Relaxed structures from a DFT study of Zr on Be's site in BeO (P63mc)

They can include metastable forms and reference structures, such as a clean host or a free molecule. Learned potentials proposed many of the starting structures, and made any amorphous part.

A periodic cell (Be51O52Zr, net moment 2 μB), relaxed in DD-RSH-CAM:
104
Lattice="6.7271 6.991 0 -2.6908 9.3213 0 4.0363 2.3303 8.741" pbc="T T T"
Be 1.377 4 0.002
Be 5.271 6.129 0.004
Be -1.259 8.46 0
Be 3.92 8.514 0
Be 0.129 10.824 0.003
Be 2.745 10.879 0.005
Be 5.362 11.012 0.001
Be 1.319 13.157 0.006
Be 4.007 13.252 0.005
O -1.341 8.54 1.647
O 4.029 8.546 1.648
O 5.386 10.89 1.649
O 1.35 3.889 1.654
O 4.03 3.871 1.66
O 0.002 6.211 1.651
O 2.696 6.219 1.656
O 5.366 6.209 1.655
O 1.339 8.545 1.651
O 0.009 10.866 1.654
O 2.706 10.879 1.656
O 4.027 13.217 1.655
O 6.726 8.545 1.925
Be 2.689 3.1 2.191
Be 1.347 5.443 2.186
Be 4.029 5.428 2.196
Be 0.002 7.765 2.19
Be 2.686 7.772 2.188
Be 5.371 7.766 2.24
Be -1.34 10.091 2.241
Be 1.355 10.094 2.186
Be 4.047 10.1 2.182
Be 6.727 10.108 2.24
Be 2.689 12.43 2.192
Be 5.382 12.438 2.187
Be 4.033 14.767 2.18
O 2.691 3.104 3.85
O 1.345 5.446 3.824
O 0.002 7.764 3.836
O 2.685 7.775 3.83
O 1.352 10.093 3.824
O 4.045 10.095 3.829
O 2.688 12.43 3.847
O 5.385 12.435 3.829
O 4.039 14.764 3.824
O 4.032 5.427 3.85
O 8.094 7.747 3.875
O 5.355 7.756 3.875
O 6.723 10.128 3.875
Be 4.048 13.213 4.35
Be 1.337 3.899 4.367
Be 4.033 3.879 4.396
Be 2.681 6.225 4.353
Be 5.387 6.213 4.367
Be 1.342 8.547 4.367
Be 4.03 8.543 4.379
Be 6.728 8.547 4.361
Be 0.006 10.859 4.367
Be 2.695 10.861 4.35
Be 5.377 10.885 4.378
Be 6.732 13.208 4.367
Be 5.385 15.525 4.381
O 2.67 6.248 5.983
O 5.412 6.231 5.994
O 4.036 8.539 6.024
O 9.407 8.512 5.993
O 1.334 8.557 6.017
O 6.733 8.554 6.02
O 2.696 10.838 5.983
O 5.368 10.881 6.024
O 8.043 10.895 5.994
O 4.075 13.21 5.981
O 6.743 13.209 6.016
O 5.378 15.516 6.026
O 4.037 3.883 6.095
Be 4.037 5.574 6.509
Be 9.3 10.031 6.511
Be 1.337 10.109 6.546
Be 2.811 12.359 6.502
Be 8.088 12.435 6.546
Be 4.033 14.742 6.548
Be 8.056 7.739 6.551
Be 2.673 7.798 6.553
Be 5.398 7.785 6.551
Be 4.042 10.078 6.553
Be 6.705 10.104 6.55
Be 5.415 12.431 6.552
Be 6.728 14.758 6.556
O 4.037 5.881 8.094
O 9.033 9.877 8.096
O 3.077 12.207 8.088
O 6.694 5.39 8.21
O 8.018 7.67 8.209
O 5.43 7.83 8.206
O 2.634 7.863 8.207
O 4.067 10.026 8.204
O 6.649 10.107 8.204
O 5.494 12.43 8.208
O 8.128 12.423 8.207
O 6.728 14.76 8.212
O 8.052 17.142 8.209
Zr 4.036 3.878 8.499
Be 4.05 8.535 8.738
Be 6.73 8.562 8.739
Be 5.366 10.868 8.738

A periodic cell (Be51O52Zr, charge -1, net moment 1 μB), relaxed in DD-RSH-CAM:
104
Lattice="6.7271 6.991 0 -2.6908 9.3213 0 4.0363 2.3303 8.741" pbc="T T T"
Be 5.29 6.121 0.014
Be 0.016 6.231 0.003
Be 2.719 6.26 0.009
Be 3.947 8.506 0.029
Be 1.317 13.155 0.003
Be 1.422 4.071 0.079
Be 5.344 11.082 0.092
O -1.359 8.55 1.634
O 1.337 8.548 1.645
O -0.006 10.864 1.634
O 2.696 10.871 1.64
O 1.374 3.924 1.699
O 4.03 3.868 1.659
O 0.001 6.225 1.656
O 2.706 6.231 1.673
O 5.362 6.206 1.667
O 4.027 8.541 1.662
O 5.365 10.925 1.7
O 4.02 13.228 1.65
O 6.705 8.592 1.783
Be 2.69 3.098 2.196
Be 4.029 5.421 2.224
Be 1.352 5.469 2.223
Be -0.009 7.78 2.188
Be 2.686 7.777 2.2
Be 5.381 7.778 2.212
Be -1.373 10.112 2.187
Be 1.344 10.096 2.171
Be 4.038 10.102 2.187
Be 6.725 10.127 2.226
Be 2.693 12.419 2.179
Be 5.377 12.463 2.212
Be 4.021 14.771 2.187
O 2.674 3.076 3.82
O 1.347 5.458 3.846
O -0.013 7.783 3.82
O 2.685 7.783 3.83
O 8.057 7.75 3.829
O 1.342 10.089 3.809
O 4.051 10.08 3.822
O 2.714 12.393 3.802
O 5.38 12.435 3.826
O 4.019 14.758 3.83
O 4.024 5.399 3.878
O 5.364 7.753 3.857
O 6.723 10.12 3.856
Be 2.701 10.832 4.342
Be 4.041 13.201 4.349
Be 4.047 3.787 4.406
Be 1.342 3.902 4.362
Be 2.68 6.233 4.384
Be 5.359 6.199 4.395
Be 1.326 8.544 4.361
Be 4.037 8.538 4.379
Be 6.722 8.549 4.363
Be -0.019 10.84 4.352
Be 5.383 10.887 4.372
Be 6.718 13.22 4.419
Be 5.361 15.526 4.376
O 4.095 3.452 5.948
O 5.381 6.25 6.032
O 2.678 6.365 5.989
O 4.054 8.538 6.029
O 1.305 8.558 6.002
O 6.732 8.562 6.016
O 2.744 10.732 5.968
O 8.081 10.845 5.971
O 5.385 10.877 6.014
O 4.036 13.188 5.968
O 6.626 13.273 5.977
O 5.325 15.519 6.019
O 6.672 17.751 5.975
Be 2.806 12.268 6.427
Be 2.619 2.984 6.457
Be 1.323 10.082 6.518
Be 6.732 10.127 6.54
Be 5.427 12.454 6.523
Be 3.987 14.726 6.546
Be 6.694 14.724 6.531
Be 8.037 7.717 6.551
Be 2.638 7.847 6.555
Be 5.411 7.804 6.563
Be 4.071 10.061 6.55
Be 3.969 5.784 6.711
Be 8.692 12.137 6.757
O 9.064 9.846 8.116
O 2.99 12.228 8.061
Zr 3.978 4.029 8.247
O 6.674 5.401 8.22
O 8.019 7.672 8.22
O 2.612 7.91 8.216
O 5.463 7.889 8.218
O 4.065 10.057 8.209
O 6.676 10.132 8.206
O 5.46 12.432 8.201
O 6.715 14.757 8.211
O 8.04 17.133 8.191
O 4.062 6.06 8.29
O 8.166 12.418 8.282
Be 2.739 10.811 8.724
Be 5.372 10.881 8.73
Be 4.119 13.156 8.723
Be 6.772 13.2 8.713
Be 8.022 15.595 8.738

A periodic cell (Be51O52Zr, charge -2), relaxed in DD-RSH-CAM:
104
Lattice="6.7271 6.991 0 -2.6908 9.3213 0 4.0363 2.3303 8.741" pbc="T T T"
Be 5.279 6.124 0.021
Be 0.015 6.217 -0.001
Be 2.722 6.26 0.003
Be 3.951 8.496 0.028
Be 1.309 13.146 0
Be 1.403 4.051 0.079
Be 5.335 11.075 0.086
O -1.358 8.547 1.639
O 1.336 8.549 1.649
O -0.003 10.859 1.636
O 2.693 10.868 1.637
O 4.022 13.228 1.644
O 1.374 3.93 1.701
O 4.029 3.865 1.659
O 0.002 6.225 1.658
O 2.705 6.233 1.674
O 5.364 6.199 1.676
O 4.024 8.544 1.67
O 5.36 10.924 1.703
O 6.718 8.593 1.813
Be 2.683 3.094 2.191
Be 4.03 5.422 2.225
Be 1.353 5.468 2.224
Be -0.01 7.782 2.188
Be 2.689 7.778 2.202
Be 5.394 7.784 2.196
Be -1.374 10.118 2.194
Be 1.342 10.098 2.175
Be 4.036 10.102 2.187
Be 6.731 10.121 2.22
Be 2.696 12.416 2.168
Be 5.378 12.459 2.208
Be 4.022 14.771 2.187
O 2.663 3.076 3.802
O 1.348 5.464 3.846
O -0.011 7.787 3.819
O 2.686 7.785 3.832
O 8.062 7.751 3.841
O 1.343 10.093 3.813
O 4.05 10.083 3.823
O 2.729 12.391 3.775
O 5.384 12.438 3.82
O 4.026 14.761 3.825
O 4.028 5.403 3.87
O 5.363 7.76 3.851
O 6.718 10.127 3.857
Be 4.042 13.203 4.341
Be 4.049 3.774 4.383
Be 1.34 3.903 4.368
Be 2.686 6.229 4.4
Be 5.363 6.211 4.393
Be 1.328 8.548 4.369
Be 4.039 8.54 4.381
Be 6.724 8.553 4.362
Be 2.701 10.84 4.351
Be -0.017 10.854 4.381
Be 5.382 10.889 4.373
Be 6.72 13.224 4.42
Be 5.362 15.53 4.389
O 4.099 3.39 5.863
O 5.404 6.293 6.01
O 2.699 6.359 5.988
O 4.058 8.543 6.029
O 1.308 8.556 6.004
O 6.733 8.575 6.016
O 2.753 10.725 5.969
O 5.382 10.882 6.013
O 8.062 10.855 5.962
O 4.038 13.187 5.951
O 6.609 13.285 5.97
O 5.32 15.523 6.024
O 6.672 17.75 5.991
Be 2.792 12.297 6.42
Be 2.643 3.069 6.52
Be 1.318 10.094 6.517
Be 6.74 10.136 6.543
Be 5.419 12.459 6.517
Be 6.686 14.73 6.526
Be 8.043 7.727 6.557
Be 2.646 7.829 6.554
Be 5.416 7.812 6.56
Be 4.069 10.063 6.552
Be 3.949 14.718 6.554
Be 4.033 5.737 6.733
Be 8.766 12.099 6.768
O 9.009 9.812 8.147
O 2.998 12.205 8.051
Zr 3.991 4.032 8.228
O 6.673 5.396 8.225
O 8.01 7.651 8.225
O 2.603 7.912 8.215
O 5.466 7.887 8.22
O 4.062 10.046 8.213
O 6.655 10.138 8.21
O 5.453 12.434 8.198
O 6.711 14.754 8.208
O 8.037 17.129 8.195
O 4.042 6.075 8.302
O 8.155 12.421 8.284
Be 2.732 10.808 8.722
Be 5.362 10.883 8.728
Be 4.098 13.153 8.721
Be 6.772 13.193 8.703
Be 8.018 15.596 8.731

A periodic cell (Be51O52Zr, charge -3, net moment 1 μB), relaxed in DD-RSH-CAM:
104
Lattice="6.7271 6.991 0 -2.6908 9.3213 0 4.0363 2.3303 8.741" pbc="T T T"
Be 3.913 8.539 0.046
Be 1.351 4 0.06
Be 5.278 6.154 0.055
Be -1.244 8.421 0.124
Be 0.16 10.814 0.111
Be 5.338 11.001 0.051
O 4.039 3.884 1.627
O 0.011 6.194 1.649
O 2.686 6.239 1.611
O 2.707 10.861 1.63
O 4.045 13.21 1.628
O 1.358 3.915 1.687
O 5.393 6.203 1.685
O 1.334 8.539 1.652
O 4.004 8.57 1.706
O 0.073 10.876 1.734
O 5.349 10.898 1.713
O -1.334 8.463 1.762
O 6.741 8.549 1.875
Be 2.676 3.093 2.146
Be 4.032 5.473 2.121
Be 2.722 12.413 2.115
Be 1.356 5.448 2.191
Be 0.014 7.739 2.234
Be 2.682 7.776 2.199
Be 5.381 7.774 2.229
Be -1.319 10.072 2.233
Be 1.374 10.084 2.22
Be 4.033 10.105 2.214
Be 6.723 10.111 2.233
Be 5.382 12.437 2.2
Be 4.037 14.737 2.222
O 2.63 3.075 3.714
O 4.032 5.506 3.69
O 2.731 12.4 3.705
O 1.359 5.442 3.82
O 0.022 7.735 3.839
O 2.703 7.765 3.82
O 1.366 10.074 3.833
O 4.051 10.09 3.841
O 5.402 12.43 3.829
O 4.035 14.749 3.839
O 8.09 7.746 3.855
O 5.375 7.77 3.861
O 6.722 10.12 3.869
Be 4.017 3.895 3.999
Be 1.355 3.884 4.362
Be 2.705 6.216 4.355
Be 5.393 6.21 4.355
Be 1.358 8.52 4.437
Be 4.035 8.537 4.388
Be 6.743 8.538 4.372
Be 0.013 10.855 4.358
Be 2.695 10.858 4.358
Be 5.382 10.88 4.39
Be 4.048 13.208 4.356
Be 6.745 13.201 4.398
Be 5.406 15.523 4.437
O 3.951 3.944 5.451
O 2.735 10.873 5.935
O 4.061 13.163 5.936
O 2.71 6.187 5.977
O 5.362 6.234 5.954
O 1.387 8.381 5.978
O 4.049 8.534 6.016
O 6.738 8.546 6.012
O 9.403 8.591 5.951
O 5.379 10.864 6.02
O 8.063 10.882 5.984
O 6.733 13.164 6.019
O 5.526 15.594 5.983
Be 2.423 12.588 6.318
Be 2.859 3.172 6.368
Be 4.068 5.267 6.367
Be 2.68 7.744 6.529
Be 5.398 7.742 6.529
Be 8.125 7.737 6.511
Be 4.005 10.1 6.539
Be 6.743 10.101 6.54
Be 5.368 12.438 6.534
Be 8.123 12.404 6.54
Be 6.762 14.783 6.501
Be 6.102 5.03 6.801
Be 1.381 10.856 6.798
O 8.035 7.69 8.201
O 2.638 7.847 8.209
O 5.435 7.813 8.192
O 4.059 10.002 8.206
O 6.643 10.12 8.198
O 5.487 12.434 8.201
O 8.105 12.435 8.222
O 6.731 14.759 8.204
O 6.679 5.379 8.296
O 8.063 17.164 8.286
Zr 4.109 3.842 8.369
O 4.008 5.872 8.367
O 9.022 9.91 8.359
O 3.125 12.163 8.551
Be 4.049 8.506 8.713
Be 6.735 8.572 8.696
Be 5.343 10.872 8.719
Be 6.776 13.209 8.712
Be 5.356 15.494 8.68
Be 8.051 15.591 8.689

A periodic cell (Be51O52Zr, charge -4), relaxed in DD-RSH-CAM:
104
Lattice="6.7271 6.991 0 -2.6908 9.3213 0 4.0363 2.3303 8.741" pbc="T T T"
Be 1.377 4.015 0.089
Be 5.284 6.123 0.088
Be -1.262 8.44 0.109
Be 3.903 8.524 0.106
Be 0.136 10.816 0.093
Be 5.346 11.018 0.11
O 4.039 3.88 1.622
O 0.007 6.197 1.645
O 2.688 6.251 1.609
O 1.325 8.543 1.645
O 2.697 10.853 1.612
O 4.05 13.211 1.612
O 1.388 3.938 1.718
O 5.4 6.168 1.72
O -1.343 8.474 1.748
O 0.058 10.874 1.718
O 3.978 8.58 1.752
O 5.325 10.912 1.755
O 6.729 8.555 1.859
Be 2.676 3.093 2.143
Be 4.027 5.471 2.123
Be 2.731 12.401 2.08
Be 1.355 5.463 2.207
Be 0.005 7.747 2.224
Be 2.667 7.782 2.212
Be 5.371 7.768 2.219
Be -1.334 10.08 2.222
Be 1.364 10.09 2.207
Be 4.014 10.114 2.233
Be 6.721 10.124 2.218
Be 5.375 12.446 2.212
Be 4.038 14.728 2.227
O 2.63 3.077 3.703
O 4.018 5.503 3.682
O 2.755 12.381 3.655
O 1.344 5.46 3.82
O 0.012 7.759 3.818
O 2.688 7.77 3.822
O 8.078 7.757 3.843
O 1.36 10.082 3.823
O 5.383 12.436 3.823
O 4.035 14.746 3.84
Be 4.041 3.878 3.933
O 5.371 7.773 3.856
O 4.039 10.089 3.854
O 6.71 10.126 3.855
Be 1.338 3.905 4.358
Be 2.684 6.218 4.358
Be 5.387 6.212 4.358
Be 1.343 8.522 4.435
Be 4.027 8.535 4.39
Be 6.736 8.55 4.371
Be 0.005 10.867 4.354
Be 2.687 10.861 4.357
Be 5.375 10.891 4.389
Be 4.035 13.204 4.356
Be 6.718 13.221 4.435
Be 5.4 15.534 4.437
O 4.063 3.882 5.372
O 2.753 6.205 5.939
O 5.379 6.244 5.942
O 9.404 8.599 5.937
O 2.722 10.863 5.939
O 8.049 10.863 5.939
O 4 13.151 5.939
O 1.375 8.377 5.97
O 4.045 8.538 6.014
O 6.728 8.562 6.009
O 5.364 10.87 6.013
O 6.569 13.262 5.968
O 5.512 15.637 5.974
Be 2.947 3.24 6.308
Be 4.035 5.159 6.315
Be 2.464 12.569 6.323
Be 2.663 7.723 6.514
Be 5.396 7.739 6.521
Be 8.127 7.765 6.501
Be 4 10.1 6.532
Be 6.747 10.132 6.522
Be 5.36 12.471 6.511
Be 6.73 14.755 6.465
Be 6.059 5.051 6.798
Be 1.352 10.871 6.796
Be 8.748 12.037 6.799
O 8.035 7.686 8.2
O 2.638 7.84 8.203
O 5.44 7.823 8.189
O 4.051 10.014 8.204
O 6.647 10.13 8.194
O 5.471 12.431 8.199
O 6.73 14.755 8.203
Zr 4.032 3.888 8.347
O 6.677 5.384 8.29
O 8.145 12.409 8.289
O 8.056 17.158 8.281
O 4.029 5.894 8.53
O 9.012 9.877 8.529
O 3.079 12.188 8.521
Be 4.047 8.508 8.707
Be 6.744 8.582 8.689
Be 5.342 10.878 8.707
Be 6.782 13.195 8.667
Be 5.357 15.486 8.661
Be 8.05 15.585 8.668

A periodic cell (Be51O52Zr, charge -2, net moment 2 μB), relaxed in DD-RSH-CAM:
104
Lattice="6.7271 6.991 0 -2.6908 9.3213 0 4.0363 2.3303 8.741" pbc="T T T"
Be 5.315 6.105 0.004
Be 2.748 6.294 0.001
Be 1.302 13.16 0.004
Be 1.437 4.09 0.075
Be 5.322 10.976 0.066
O -1.354 8.531 1.644
O 1.341 8.546 1.645
O -0.007 10.858 1.642
O 1.378 3.926 1.699
O 4.022 3.87 1.664
O 0.002 6.213 1.655
O 2.712 6.236 1.674
O 5.368 6.199 1.669
O 4.036 8.549 1.668
O 2.677 10.877 1.653
O 5.359 10.919 1.703
O 4.014 13.22 1.653
O 6.736 8.574 1.81
Be 2.685 3.095 2.2
Be 4.03 5.426 2.224
Be 1.354 5.468 2.22
Be -0.005 7.77 2.181
Be 2.7 7.785 2.186
Be 5.393 7.787 2.193
Be -1.368 10.1 2.194
Be 1.342 10.094 2.173
Be 4.036 10.102 2.177
Be 6.72 10.114 2.212
Be 2.686 12.417 2.182
Be 5.372 12.449 2.2
Be 4.021 14.763 2.187
O 2.673 3.074 3.822
O 1.343 5.46 3.843
O 8.062 7.742 3.839
O -0.013 7.782 3.814
O 2.685 7.789 3.822
O 1.341 10.087 3.812
O 4.049 10.082 3.824
O 2.712 12.392 3.803
O 5.373 12.433 3.822
O 4.019 14.754 3.833
O 4.023 5.401 3.88
O 5.365 7.755 3.855
O 6.721 10.122 3.855
Be 2.701 10.83 4.348
Be 4.046 3.784 4.418
Be 1.34 3.904 4.371
Be 2.673 6.239 4.385
Be 5.357 6.205 4.395
Be 1.325 8.542 4.362
Be 4.037 8.538 4.378
Be 6.724 8.551 4.362
Be -0.018 10.838 4.362
Be 5.382 10.885 4.374
Be 4.035 13.197 4.355
Be 6.709 13.221 4.414
Be 5.36 15.524 4.381
O 4.103 3.44 5.946
O 5.382 6.264 6.022
O 2.662 6.386 5.97
O 4.057 8.537 6.028
O 1.294 8.558 5.998
O 6.736 8.57 6.013
O 2.745 10.72 5.971
O 8.078 10.85 5.967
O 5.384 10.878 6.017
O 4.021 13.184 5.973
O 6.59 13.288 5.96
O 5.312 15.524 6.02
O 6.675 17.746 5.972
Be 9.354 9.992 6.487
Be 1.319 10.077 6.524
Be 2.8 12.253 6.456
Be 5.416 12.456 6.528
Be 3.97 14.725 6.548
Be 6.679 14.727 6.531
Be 8.04 7.725 6.555
Be 2.626 7.845 6.564
Be 5.419 7.812 6.566
Be 4.075 10.054 6.56
Be 6.75 10.142 6.556
Be 3.948 5.816 6.713
Be 8.714 12.14 6.804
O 9.115 9.786 8.094
O 3.008 12.164 8.081
Zr 4.012 4.088 8.234
O 6.662 5.39 8.22
O 8.019 7.665 8.221
O 2.597 7.898 8.209
O 5.497 7.911 8.217
O 4.084 10.027 8.212
O 6.72 10.157 8.207
O 5.427 12.435 8.2
O 8.01 12.526 8.24
O 6.679 14.78 8.208
O 8.051 17.097 8.192
O 4.091 6.131 8.278
Be 4.049 8.527 8.734
Be 2.744 10.783 8.729
Be 5.397 10.876 8.723
Be 8.13 10.912 8.74
Be 4.094 13.128 8.727
Be 6.713 13.229 8.708
Be 8.019 15.572 8.734

A periodic cell (Be51O52Zr, charge -3, atomic moments summing to 0.7 μB), relaxed in r2SCAN:
104
Lattice="6.7271 6.991 0 -2.6908 9.3213 0 4.0363 2.3303 8.741" pbc="T T T"
Be 5.299 6.126 0.022
Be -1.283 8.442 0.035
Be 0.108 10.798 0.041
Be 1.39 4.042 0.092
Be 3.93 8.512 0.061
Be 5.33 11.048 0.114
O 4.041 3.872 1.62
O 0.004 6.209 1.648
O 2.694 6.251 1.625
O 1.334 8.549 1.645
O 2.692 10.854 1.616
O 4.044 13.226 1.618
O 1.384 3.942 1.722
O 5.395 6.2 1.673
O -1.347 8.515 1.691
O 4.013 8.562 1.707
O 0.017 10.851 1.67
O 5.325 10.923 1.756
O 6.729 8.569 1.882
Be 2.671 3.087 2.138
Be 4.033 5.46 2.13
Be 2.726 12.406 2.097
Be 1.356 5.471 2.214
Be 0.002 7.763 2.206
Be 2.679 7.784 2.2
Be 5.38 7.776 2.228
Be -1.347 10.089 2.235
Be 1.353 10.096 2.19
Be 4.019 10.111 2.225
Be 6.721 10.14 2.234
Be 5.378 12.46 2.223
Be 4.037 14.756 2.206
O 2.628 3.068 3.712
O 4.027 5.473 3.718
O 2.764 12.391 3.679
O 1.349 5.465 3.829
O 0.017 7.778 3.824
O 2.682 7.79 3.825
O 1.353 10.105 3.822
O 5.393 12.452 3.836
O 4.038 14.759 3.827
O 5.362 7.775 3.86
O 8.081 7.757 3.859
O 4.035 10.095 3.856
O 6.712 10.136 3.87
Be 4.041 3.847 4.012
Be 1.345 3.909 4.362
Be 2.687 6.228 4.36
Be 5.385 6.215 4.361
Be 4.029 8.547 4.394
Be 1.34 8.555 4.392
Be 6.732 8.556 4.372
Be -0.005 10.885 4.372
Be 2.693 10.889 4.364
Be 5.377 10.902 4.39
Be 4.042 13.216 4.363
Be 6.735 13.227 4.438
Be 5.386 15.534 4.444
O 4.055 3.748 5.468
O 2.72 6.262 5.936
O 5.365 6.25 5.94
O 1.365 8.567 6.014
O 4.041 8.554 6.023
O 6.727 8.567 6.014
O 9.427 8.558 5.989
O 2.693 10.852 5.984
O 5.373 10.884 6.018
O 8.066 10.858 5.959
O 4.022 13.159 5.957
O 6.633 13.275 5.989
O 5.474 15.614 5.995
Be 4.045 5.116 6.339
Be 2.826 3.212 6.419
Be 2.57 12.523 6.444
Be 5.391 7.744 6.53
Be 2.684 7.751 6.535
Be 8.086 7.754 6.524
Be 1.339 10.149 6.539
Be 4.026 10.113 6.547
Be 6.746 10.132 6.532
Be 5.396 12.478 6.52
Be 6.691 14.758 6.509
Be 6.074 5.092 6.787
Be 8.739 12.098 6.791
O 8.026 7.678 8.205
O 5.453 7.845 8.189
O 2.621 7.868 8.196
O 4.062 10.016 8.205
O 6.655 10.132 8.198
O 5.473 12.431 8.197
O 6.725 14.754 8.204
O 8.05 17.122 8.214
O 6.665 5.383 8.288
O 9.036 9.865 8.307
O 3.053 12.174 8.28
O 8.151 12.416 8.288
Zr 4.029 3.985 8.375
O 4.027 5.982 8.506
Be 4.052 8.51 8.716
Be 6.75 8.586 8.702
Be 5.351 10.877 8.714
Be 6.781 13.192 8.681
Be 5.346 15.481 8.676
Be 8.04 15.583 8.708
